Relaxed structures: HfTa2Nb3N6

In HfTa2Nb3N6, one Ta atom in 8 was replaced by Ti or Zr. All runs used one cell of 48 atoms, in which the atoms and the lattice relaxed.

HfTa2Nb3N6 (P-6m2), relaxed in r2SCAN+D3(BJ):
{"group": "P-6m2", "cell": {"a": 2.977, "c": 16.674}, "sites": [["Hf", "1d", "1/3", "2/3", 0.5], ["N", "2i", "2/3", "1/3", 0.0834], ["N", "2i", "2/3", "1/3", 0.2505], ["N", "2i", "2/3", "1/3", 0.4134], ["Nb", "1a", 0, 0, 0], ["Nb", "2h", "1/3", "2/3", 0.1663], ["Ta", "2g", 0, 0, 0.3333]]}

Ti substituting for Ta in HfTa2Nb3N6 (P-6m2), 1 in 8, relaxed in r2SCAN:
{"group": "P3m1", "cell": {"a": 5.974, "c": 16.666}, "sites": [["Hf", "1c", "2/3", "1/3", 0.5013], ["Hf", "3d", 0.1663, 0.3326, 0.502], ["N", "1b", "1/3", "2/3", 0.0831], ["N", "1b", "1/3", "2/3", 0.2508], ["N", "1b", "1/3", "2/3", 0.4145], ["N", "1b", "1/3", "2/3", 0.587], ["N", "1b", "1/3", "2/3", 0.7487], ["N", "1b", "1/3", "2/3", 0.9156], ["N", "3d", 0.3327, 0.1664, 0.9157], ["N", "3d", 0.3329, 0.1664, 0.4144], ["N", "3d", 0.3333, 0.1667, 0.0831], ["N", "3d", 0.3334, 0.1667, 0.2508], ["N", "3d", 0.3336, 0.1668, 0.5871], ["N", "3d", 0.3344, 0.1672, 0.7491], ["Nb", "1a", 0, 0, 0.9994], ["Nb", "1c", "2/3", "1/3", 0.1663], ["Nb", "1c", "2/3", "1/3", 0.8327], ["Nb", "3d", 0.0002, 0.5001, 0.9993], ["Nb", "3d", 0.1662, 0.3324, 0.8321], ["Nb", "3d", 0.1667, 0.3333, 0.1663], ["Ta", "1a", 0, 0, 0.334], ["Ta", "3d", 0.0002, 0.5001, 0.3341], ["Ta", "3d", 0.501, 0.002, 0.6663], ["Ti", "1a", 0, 0, 0.6656]]}

Ti substituting for Ta in HfTa2Nb3N6 (P-6m2), 1 in 8, relaxed in PBEsol:
{"group": "P3m1", "cell": {"a": 5.952, "c": 16.48}, "sites": [["Hf", "1c", "2/3", "1/3", 0.5013], ["Hf", "3d", 0.1663, 0.3326, 0.5018], ["N", "1b", "1/3", "2/3", 0.0828], ["N", "1b", "1/3", "2/3", 0.2501], ["N", "1b", "1/3", "2/3", 0.4141], ["N", "1b", "1/3", "2/3", 0.5873], ["N", "1b", "1/3", "2/3", 0.7496], ["N", "1b", "1/3", "2/3", 0.9159], ["N", "3d", 0.3328, 0.1664, 0.916], ["N", "3d", 0.3329, 0.1665, 0.4139], ["N", "3d", 0.333, 0.1665, 0.5876], ["N", "3d", 0.3333, 0.1667, 0.0829], ["N", "3d", 0.3334, 0.1667, 0.2501], ["N", "3d", 0.3335, 0.1668, 0.7497], ["Nb", "1a", 0, 0, 0.9994], ["Nb", "1c", "2/3", "1/3", 0.1659], ["Nb", "1c", "2/3", "1/3", 0.8331], ["Nb", "3d", 0.0001, 0.5001, 0.9993], ["Nb", "3d", 0.1662, 0.3325, 0.8326], ["Nb", "3d", 0.1667, 0.3333, 0.1659], ["Ta", "1a", 0, 0, 0.3334], ["Ta", "3d", 0.0001, 0.5001, 0.3336], ["Ta", "3d", 0.5009, 0.0018, 0.6669], ["Ti", "1a", 0, 0, 0.6662]]}

Ti substituting for Ta in HfTa2Nb3N6 (P-6m2), 1 in 8, relaxed in r2SCAN+D3(BJ):
{"group": "P3m1", "cell": {"a": 5.954, "c": 16.604}, "sites": [["Hf", "1c", "2/3", "1/3", 0.5013], ["Hf", "3d", 0.1663, 0.3326, 0.5019], ["N", "1b", "1/3", "2/3", 0.0831], ["N", "1b", "1/3", "2/3", 0.2507], ["N", "1b", "1/3", "2/3", 0.4146], ["N", "1b", "1/3", "2/3", 0.5869], ["N", "1b", "1/3", "2/3", 0.7488], ["N", "1b", "1/3", "2/3", 0.9156], ["N", "3d", 0.3327, 0.1664, 0.9158], ["N", "3d", 0.3329, 0.1664, 0.4144], ["N", "3d", 0.3333, 0.1667, 0.0831], ["N", "3d", 0.3334, 0.1667, 0.2507], ["N", "3d", 0.3334, 0.1667, 0.5871], ["N", "3d", 0.3341, 0.167, 0.7491], ["Nb", "1a", 0, 0, 0.9994], ["Nb", "1c", "2/3", "1/3", 0.1663], ["Nb", "1c", "2/3", "1/3", 0.8327], ["Nb", "3d", 0.0002, 0.5001, 0.9993], ["Nb", "3d", 0.1662, 0.3325, 0.8321], ["Nb", "3d", 0.1667, 0.3333, 0.1662], ["Ta", "1a", 0, 0, 0.334], ["Ta", "3d", 0.0002, 0.5001, 0.3341], ["Ta", "3d", 0.501, 0.0019, 0.6664], ["Ti", "1a", 0, 0, 0.6657]]}

Ti substituting for Ta in HfTa2Nb3N6 (P-6m2), 1 in 8, relaxed in HSE06:
{"group": "P3m1", "cell": {"a": 5.948, "c": 16.578}, "sites": [["Hf", "1c", "2/3", "1/3", 0.5015], ["Hf", "3d", 0.1664, 0.3327, 0.502], ["N", "1b", "1/3", "2/3", 0.083], ["N", "1b", "1/3", "2/3", 0.2502], ["N", "1b", "1/3", "2/3", 0.4144], ["N", "1b", "1/3", "2/3", 0.5872], ["N", "1b", "1/3", "2/3", 0.7493], ["N", "1b", "1/3", "2/3", 0.9157], ["N", "3d", 0.3327, 0.1664, 0.9158], ["N", "3d", 0.3329, 0.1665, 0.4142], ["N", "3d", 0.3332, 0.1666, 0.5874], ["N", "3d", 0.3334, 0.1667, 0.083], ["N", "3d", 0.3334, 0.1667, 0.2502], ["N", "3d", 0.3339, 0.167, 0.7496], ["Nb", "1a", 0, 0, 0.9993], ["Nb", "1c", "2/3", "1/3", 0.1661], ["Nb", "1c", "2/3", "1/3", 0.8328], ["Nb", "3d", 0.0002, 0.5001, 0.9993], ["Nb", "3d", 0.1662, 0.3325, 0.8323], ["Nb", "3d", 0.1667, 0.3333, 0.1661], ["Ta", "1a", 0, 0, 0.3338], ["Ta", "3d", 0.0002, 0.5001, 0.3339], ["Ta", "3d", 0.5009, 0.0018, 0.6666], ["Ti", "1a", 0, 0, 0.6656]]}

Zr substituting for Ta in HfTa2Nb3N6 (P-6m2), 1 in 8, relaxed in r2SCAN:
{"group": "P3m1", "cell": {"a": 5.993, "c": 16.711}, "sites": [["Hf", "1c", "2/3", "1/3", 0.4998], ["Hf", "3d", 0.1665, 0.3331, 0.5006], ["N", "1b", "1/3", "2/3", 0.0834], ["N", "1b", "1/3", "2/3", 0.2505], ["N", "1b", "1/3", "2/3", 0.4136], ["N", "1b", "1/3", "2/3", 0.5861], ["N", "1b", "1/3", "2/3", 0.7494], ["N", "1b", "1/3", "2/3", 0.9165], ["N", "3d", 0.3324, 0.1662, 0.4133], ["N", "3d", 0.3324, 0.1662, 0.9168], ["N", "3d", 0.3334, 0.1667, 0.0835], ["N", "3d", 0.3334, 0.1667, 0.2505], ["N", "3d", 0.3398, 0.1699, 0.5848], ["N", "3d", 0.3421, 0.171, 0.7514], ["Nb", "1a", 0, 0, 0.0001], ["Nb", "1c", "2/3", "1/3", 0.1663], ["Nb", "1c", "2/3", "1/3", 0.8343], ["Nb", "3d", 0.0001, 0.5001, 0], ["Nb", "3d", 0.1667, 0.3333, 0.1663], ["Nb", "3d", 0.1668, 0.3336, 0.8334], ["Ta", "1a", 0, 0, 0.3332], ["Ta", "3d", 0.0002, 0.5001, 0.3334], ["Ta", "3d", 0.5002, 0.0004, 0.666], ["Zr", "1a", 0, 0, 0.6671]]}

Zr substituting for Ta in HfTa2Nb3N6 (P-6m2), 1 in 8, relaxed in PBEsol:
{"group": "P3m1", "cell": {"a": 5.971, "c": 16.522}, "sites": [["Hf", "1c", "2/3", "1/3", 0.4997], ["Hf", "3d", 0.1666, 0.3331, 0.5006], ["N", "1b", "1/3", "2/3", 0.0831], ["N", "1b", "1/3", "2/3", 0.2497], ["N", "1b", "1/3", "2/3", 0.4132], ["N", "1b", "1/3", "2/3", 0.5865], ["N", "1b", "1/3", "2/3", 0.7501], ["N", "1b", "1/3", "2/3", 0.9167], ["N", "3d", 0.3322, 0.1661, 0.9171], ["N", "3d", 0.3324, 0.1662, 0.4128], ["N", "3d", 0.3334, 0.1667, 0.0832], ["N", "3d", 0.3334, 0.1667, 0.2497], ["N", "3d", 0.3396, 0.1698, 0.5852], ["N", "3d", 0.3419, 0.171, 0.7521], ["Nb", "1a", 0, 0, 0.0002], ["Nb", "1c", "2/3", "1/3", 0.1659], ["Nb", "1c", "2/3", "1/3", 0.8349], ["Nb", "3d", 0.0001, 0.5001, 0], ["Nb", "3d", 0.1667, 0.3334, 0.1658], ["Nb", "3d", 0.1668, 0.3335, 0.8338], ["Ta", "1a", 0, 0, 0.3327], ["Ta", "3d", 0.0002, 0.5001, 0.3329], ["Ta", "3d", 0.5003, 0.0006, 0.6666], ["Zr", "1a", 0, 0, 0.6676]]}

Zr substituting for Ta in HfTa2Nb3N6 (P-6m2), 1 in 8, relaxed in r2SCAN+D3(BJ):
{"group": "P3m1", "cell": {"a": 5.973, "c": 16.648}, "sites": [["Hf", "1c", "2/3", "1/3", 0.4998], ["Hf", "3d", 0.1665, 0.3331, 0.5006], ["N", "1b", "1/3", "2/3", 0.0834], ["N", "1b", "1/3", "2/3", 0.2504], ["N", "1b", "1/3", "2/3", 0.4137], ["N", "1b", "1/3", "2/3", 0.586], ["N", "1b", "1/3", "2/3", 0.7495], ["N", "1b", "1/3", "2/3", 0.9165], ["N", "3d", 0.3324, 0.1662, 0.9168], ["N", "3d", 0.3324, 0.1662, 0.4133], ["N", "3d", 0.3334, 0.1667, 0.0834], ["N", "3d", 0.3334, 0.1667, 0.2504], ["N", "3d", 0.3397, 0.1698, 0.5848], ["N", "3d", 0.342, 0.171, 0.7515], ["Nb", "1a", 0, 0, 0.0001], ["Nb", "1c", "2/3", "1/3", 0.1663], ["Nb", "1c", "2/3", "1/3", 0.8344], ["Nb", "3d", 0.0001, 0.5001, 0], ["Nb", "3d", 0.1667, 0.3334, 0.1662], ["Nb", "3d", 0.1668, 0.3336, 0.8334], ["Ta", "1a", 0, 0, 0.3332], ["Ta", "3d", 0.0002, 0.5001, 0.3334], ["Ta", "3d", 0.5002, 0.0004, 0.6661], ["Zr", "1a", 0, 0, 0.6672]]}

Zr substituting for Ta in HfTa2Nb3N6 (P-6m2), 1 in 8, relaxed in HSE06:
{"group": "P3m1", "cell": {"a": 5.967, "c": 16.62}, "sites": [["Hf", "1c", "2/3", "1/3", 0.5], ["Hf", "3d", 0.1666, 0.3331, 0.5007], ["N", "1b", "1/3", "2/3", 0.0833], ["N", "1b", "1/3", "2/3", 0.2498], ["N", "1b", "1/3", "2/3", 0.4135], ["N", "1b", "1/3", "2/3", 0.5863], ["N", "1b", "1/3", "2/3", 0.7499], ["N", "1b", "1/3", "2/3", 0.9165], ["N", "3d", 0.3324, 0.1662, 0.9169], ["N", "3d", 0.3324, 0.1662, 0.4131], ["N", "3d", 0.3334, 0.1667, 0.0833], ["N", "3d", 0.3334, 0.1667, 0.2498], ["N", "3d", 0.3392, 0.1696, 0.5851], ["N", "3d", 0.3417, 0.1709, 0.7519], ["Nb", "1a", 0, 0, 0], ["Nb", "1c", "2/3", "1/3", 0.1661], ["Nb", "1c", "2/3", "1/3", 0.8344], ["Nb", "3d", 0.0001, 0.5001, 0.9999], ["Nb", "3d", 0.1667, 0.3334, 0.166], ["Nb", "3d", 0.1668, 0.3336, 0.8335], ["Ta", "1a", 0, 0, 0.3331], ["Ta", "3d", 0.0002, 0.5001, 0.3332], ["Ta", "3d", 0.5001, 0.0003, 0.6662], ["Zr", "1a", 0, 0, 0.6674]]}
